Relaxed structures: Fe2Al3

In Fe2Al3, every Fe atom was replaced by Ni, Cu or Mo. Each began in the structure of Fe2Al3, and the atoms and the lattice relaxed within its symmetry.

Fe2Al3 (I4/mmm), spin-polarized, relaxed in r2SCAN (our DFT code):
{"group": "I4/mmm", "cell": {"a": 2.917, "c": 14.207}, "sites": [["Al", "2a", 0, 0, 0], ["Al", "4e", 0, 0, 0.1883], ["Fe", "4e", 0, 0, 0.3991]]}

Fe2Al3 (I4/mmm), spin-polarized, relaxed in rev-vdW-DF2 (VASP):
{"group": "I4/mmm", "cell": {"a": 2.93, "c": 14.285}, "sites": [["Al", "2a", 0, 0, 0], ["Al", "4e", 0, 0, 0.1881], ["Fe", "4e", 0, 0, 0.3991]]}

Fe2Al3 (I4/mmm), spin-polarized, relaxed in r2SCAN+rVV10 (our DFT code):
{"group": "I4/mmm", "cell": {"a": 2.912, "c": 14.178}, "sites": [["Al", "2a", 0, 0, 0], ["Al", "4e", 0, 0, 0.1884], ["Fe", "4e", 0, 0, 0.3991]]}

Fe2Al3 (I4/mmm), spin-polarized, relaxed in rMS-RPBEl (VASP):
{"group": "I4/mmm", "cell": {"a": 2.933, "c": 14.365}, "sites": [["Al", "2a", 0, 0, 0], ["Al", "4e", 0, 0, 0.1875], ["Fe", "4e", 0, 0, 0.3996]]}

Ni2Al3 (I4/mmm), relaxed in rev-vdW-DF2 (VASP):
{"group": "I4/mmm", "cell": {"a": 2.995, "c": 14.144}, "sites": [["Al", "2a", 0, 0, 0], ["Al", "4e", 0, 0, 0.1898], ["Ni", "4e", 0, 0, 0.3975]]}

Ni2Al3 (I4/mmm), relaxed in r2SCAN+rVV10 (our DFT code):
{"group": "I4/mmm", "cell": {"a": 2.963, "c": 14.114}, "sites": [["Al", "2a", 0, 0, 0], ["Al", "4e", 0, 0, 0.1898], ["Ni", "4e", 0, 0, 0.3977]]}

Ni2Al3 (I4/mmm), relaxed in rMS-RPBEl (VASP):
{"group": "I4/mmm", "cell": {"a": 2.985, "c": 14.311}, "sites": [["Al", "2a", 0, 0, 0], ["Al", "4e", 0, 0, 0.189], ["Ni", "4e", 0, 0, 0.3981]]}

Cu2Al3 (I4/mmm), relaxed in PBEsol (our DFT code):
{"group": "I4/mmm", "cell": {"a": 2.744, "c": 18.315}, "sites": [["Al", "2a", 0, 0, 0], ["Al", "4e", 0, 0, 0.1892], ["Cu", "4e", 0, 0, 0.4056]]}

Cu2Al3 (I4/mmm), relaxed in rev-vdW-DF2 (VASP):
{"group": "I4/mmm", "cell": {"a": 2.761, "c": 18.533}, "sites": [["Al", "2a", 0, 0, 0], ["Al", "4e", 0, 0, 0.1897], ["Cu", "4e", 0, 0, 0.4055]]}

Cu2Al3 (I4/mmm), relaxed in r2SCAN+rVV10 (our DFT code):
{"group": "I4/mmm", "cell": {"a": 2.736, "c": 18.291}, "sites": [["Al", "2a", 0, 0, 0], ["Al", "4e", 0, 0, 0.1899], ["Cu", "4e", 0, 0, 0.4053]]}

Cu2Al3 (I4/mmm), relaxed in rMS-RPBEl (VASP):
{"group": "I4/mmm", "cell": {"a": 2.776, "c": 18.292}, "sites": [["Al", "2a", 0, 0, 0], ["Al", "4e", 0, 0, 0.1885], ["Cu", "4e", 0, 0, 0.4064]]}

Mo2Al3 (I4/mmm), relaxed in r2SCAN (our DFT code):
{"group": "I4/mmm", "cell": {"a": 3.327, "c": 13.789}, "sites": [["Al", "2a", 0, 0, 0], ["Al", "4e", 0, 0, 0.1959], ["Mo", "4e", 0, 0, 0.4078]]}

Mo2Al3 (I4/mmm), relaxed in rev-vdW-DF2 (VASP):
{"group": "I4/mmm", "cell": {"a": 3.332, "c": 13.81}, "sites": [["Al", "2a", 0, 0, 0], ["Al", "4e", 0, 0, 0.1959], ["Mo", "4e", 0, 0, 0.4073]]}

Mo2Al3 (I4/mmm), relaxed in r2SCAN+rVV10 (our DFT code):
{"group": "I4/mmm", "cell": {"a": 3.319, "c": 13.774}, "sites": [["Al", "2a", 0, 0, 0], ["Al", "4e", 0, 0, 0.196], ["Mo", "4e", 0, 0, 0.4077]]}

Mo2Al3 (I4/mmm), relaxed in rMS-RPBEl (VASP):
{"group": "I4/mmm", "cell": {"a": 3.333, "c": 13.908}, "sites": [["Al", "2a", 0, 0, 0], ["Al", "4e", 0, 0, 0.1955], ["Mo", "4e", 0, 0, 0.4081]]}

Mo2Al3 (I4/mmm), held on the lattice of Fe2Al3, relaxed in r2SCAN (our DFT code):
{"group": "I4/mmm", "cell": {"a": 2.917, "c": 14.207}, "sites": [["Al", "2a", 0, 0, 0], ["Al", "4e", 0, 0, 0.201], ["Mo", "4e", 0, 0, 0.3982]]}

Mo2Al3 (I4/mmm), held on the lattice of Fe2Al3, relaxed in PBEsol (our DFT code):
{"group": "I4/mmm", "cell": {"a": 2.914, "c": 14.241}, "sites": [["Al", "2a", 0, 0, 0], ["Al", "4e", 0, 0, 0.2006], ["Mo", "4e", 0, 0, 0.3984]]}

Mo2Al3 (I4/mmm), held on the lattice of Fe2Al3, relaxed in rev-vdW-DF2 (VASP):
{"group": "I4/mmm", "cell": {"a": 2.93, "c": 14.285}, "sites": [["Al", "2a", 0, 0, 0], ["Al", "4e", 0, 0, 0.2008], ["Mo", "4e", 0, 0, 0.3982]]}

Mo2Al3 (I4/mmm), held on the lattice of Fe2Al3, relaxed in r2SCAN+rVV10 (our DFT code):
{"group": "I4/mmm", "cell": {"a": 2.912, "c": 14.178}, "sites": [["Al", "2a", 0, 0, 0], ["Al", "4e", 0, 0, 0.201], ["Mo", "4e", 0, 0, 0.3983]]}

Mo2Al3 (I4/mmm), held on the lattice of Fe2Al3, relaxed in rMS-RPBEl (VASP):
{"group": "I4/mmm", "cell": {"a": 2.933, "c": 14.363}, "sites": [["Al", "2a", 0, 0, 0], ["Al", "4e", 0, 0, 0.2003], ["Mo", "4e", 0, 0, 0.3984]]}
